Relaxed structures: CuBiOTe

In CuBiOTe, one Te atom in 8 was replaced by P or Sb. All runs used one cell of 32 atoms, in which the atoms and the lattice relaxed.

P substituting for Te in CuBiOTe (P4/nmm), 1 in 8, relaxed in PBE (VASP):
{"group": "I4mm", "cell": {"a": 8.085, "c": 19.282}, "sites": [["Bi", "2a", 0, 0, 0.1847], ["Bi", "2a", 0, 0, 0.6943], ["Bi", "4b", 0, 0.5, 0.1881], ["Bi", "8c", 0.2434, 0.2434, 0.3171], ["Cu", "8d", 0, 0.2256, 0.4892], ["Cu", "8d", 0, 0.2433, 0.0013], ["O", "8d", 0, 0.2475, 0.2505], ["O", "8d", 0, 0.2528, 0.7537], ["P", "2a", 0, 0, 0.4118], ["Te", "2a", 0, 0, 0.9094], ["Te", "4b", 0, 0.5, 0.4142], ["Te", "8c", 0.2449, 0.2449, 0.587]]}

Sb substituting for Te in CuBiOTe (P4/nmm), 1 in 8, relaxed in PBE (VASP):
{"group": "I4mm", "cell": {"a": 8.091, "c": 19.656}, "sites": [["Bi", "2a", 0, 0, 0.1854], ["Bi", "2a", 0, 0, 0.6905], ["Bi", "4b", 0, 0.5, 0.1871], ["Bi", "8c", 0.2464, 0.2464, 0.3134], ["Cu", "8d", 0, 0.24, 0.4992], ["Cu", "8d", 0, 0.2452, 0.0001], ["O", "8d", 0, 0.2501, 0.2495], ["O", "8d", 0, 0.2518, 0.7501], ["Sb", "2a", 0, 0, 0.4082], ["Te", "2a", 0, 0, 0.9096], ["Te", "4b", 0, 0.5, 0.4145], ["Te", "8c", 0.2496, 0.2496, 0.0885]]}
